Trigonal Cs3RbK2As2 from first principles

Cs3RbK2As2 was derived from Cs3RbK2Sb2 (P3m1) by replacing Sb by As.

We optimised the atoms and lattice with plane-wave HSE06 in VASP, keeping the symmetry. We then ran TASK (GPAW) on the result. For comparison we relaxed it with r2SCAN (VASP) and the machine-learned potential PET-MAD-S 1.6.

Computing times, on virtual CPUs of a shared Intel Xeon server
Method | k-points | One run
HSE06 (VASP) | 4×4×2 | not given
r2SCAN (VASP) | 7×7×3 | not given
TASK (GPAW) | 7×7×3 | 9 min on 2 CPUs
HSEsol (VASP) | 4×4×2 | not given
PET-MAD-S 1.6 | n/a | under 1 s on 1 CPU
One run is the wall time to compute the 8-atom cell from scratch, at fixed geometry with those k-points, plus any analysis of its bands, orbitals and charges, which differs between methods. Semilocal runs correct the energies, forces and stresses of HSE06 (VASP) for a coarse k-mesh, and a single run's time leaves them out.

TASK is a meta-GGA for band gaps, whose exchange depends strongly on the kinetic energy density, with LDA correlation. The HSE06 k-mesh is coarse, which can put its gap about 0.05 eV off.

Trigonal, P3m1 (No. 156), with a = 5.961 Å, c = 11.471 Å
K 1c (2/3, 1/3, 0.1615), 1c (2/3, 1/3, 0.6746)
Rb 1b (1/3, 2/3, 0.8362)
As 1a (0, 0, 0.6718), 1b (1/3, 2/3, 0.1631)
Cs 1a (0, 0, 0.9995), 1a (0, 0, 0.3318), 1b (1/3, 2/3, 0.5053)

Property | Method and value
Band gap (eV) | HSE06 gives 0.55, r2SCAN gives 0.36, TASK gives 1.76
Formation energy (eV/atom) | HSE06 gives −0.330, r2SCAN gives −0.443, PET-MAD-S 1.6 gives −0.442
Volume per atom (Å³) | HSE06 gives 44.12, r2SCAN gives 43.62, PET-MAD-S 1.6 gives 43.48
Bulk modulus (GPa) | PET-MAD-S 1.6 gives 12
Harmonic-mean electron mass (m_e) | r2SCAN gives 0.183
Harmonic-mean hole mass (m_e) | r2SCAN gives 1.59

In HSE06 the gap is indirect; the valence edge is mainly As p; the conduction edge is mainly As s and Cs s.

At 0 K, PET-MAD-S 1.6 finds no imaginary vibration in a supercell of 32 atoms.